Relaxed structures: PtNi3Ge4

Hydrostatic pressure was applied to PtNi3Ge4. The atoms and the lattice relaxed at each pressure.

PtNi3Ge4 (Cmmm), at 2 GPa, relaxed in PBEsol (VASP):
{"group": "Cmmm", "cell": {"a": 5.857, "b": 11.771, "c": 3.062}, "sites": [["Ge", "8q", 0.2349, 0.3696, 0.5], ["Ni", "2b", 0, 0.5, 0], ["Ni", "4i", 0, 0.2414, 0], ["Pt", "2a", 0, 0, 0]]}

PtNi3Ge4 (Cmmm), at 4 GPa, relaxed in PBEsol (VASP):
{"group": "Cmmm", "cell": {"a": 5.836, "b": 11.721, "c": 3.051}, "sites": [["Ge", "8q", 0.2347, 0.3696, 0.5], ["Ni", "2b", 0, 0.5, 0], ["Ni", "4i", 0, 0.2416, 0], ["Pt", "2a", 0, 0, 0]]}

PtNi3Ge4 (Cmmm), at 6 GPa, relaxed in PBEsol (VASP):
{"group": "Cmmm", "cell": {"a": 5.811, "b": 11.68, "c": 3.04}, "sites": [["Ge", "8q", 0.2345, 0.3695, 0.5], ["Ni", "2b", 0, 0.5, 0], ["Ni", "4i", 0, 0.2417, 0], ["Pt", "2a", 0, 0, 0]]}
